Trigonal CuZn3SbO6 from first principles

The starting structure is that of AgHg3SbO6 (R-3c), with Ag replaced by Cu and Hg replaced by Zn.

How was it computed?
The geometry is from PBEsol (VASP, 520 eV cutoff) under symmetry constraints. Values from the machine-learned potential MACE-MPA-0 follow a separate relaxation.

Computing times, on virtual CPUs of a shared server
Method | k-points | One run
PBEsol (VASP) | 5×5×5 | 2.9 min on 4 CPUs
r2SCAN (VASP) | 5×5×5 | 4.7 min on 12 CPUs
MACE-MPA-0 | n/a | under 1 s on 1 CPU
One run is the wall time to compute the 22-atom cell from scratch, at fixed geometry with those k-points, plus any analysis of its bands, orbitals and charges, which differs between methods.

A machine-learned potential finds that this structure, once disturbed, distorts and gains at least 48 meV per atom. The density of states is a broadened average over interpolated bands, and can be 20% or more from the value at the Fermi level itself. The orbitals' densities at the program's own Fermi level add up to more than the PBEsol density of states. Two such values in three are over 10% too low, and some by half.

What does the calculation predict?
Property | PBEsol | MACE-MPA-0
Formation energy (eV/atom) | −1.154 | −1.225
Volume per atom (Å³) | 12.07 | 12.54
Density of states within 0.4 eV of E_F (states/eV per atom) | 0.09 | n/a

It has no band gap in PBEsol.

What is known of its stability?
At 0 K, MACE-MPA-0 finds it unstable, with imaginary vibration at the zone centre (down to 117i cm⁻¹).

Where are the atoms?
Trigonal, R-3c (No. 167, hexagonal axes), with a = 9.036 Å, c = 11.265 Å
O 36f (0.2034, 0.1054, 0.1056)
Cu 6a (0, 0, 1/4)
Zn 18e (0, 0.7198, 1/4)
Sb 6b (0, 0, 0)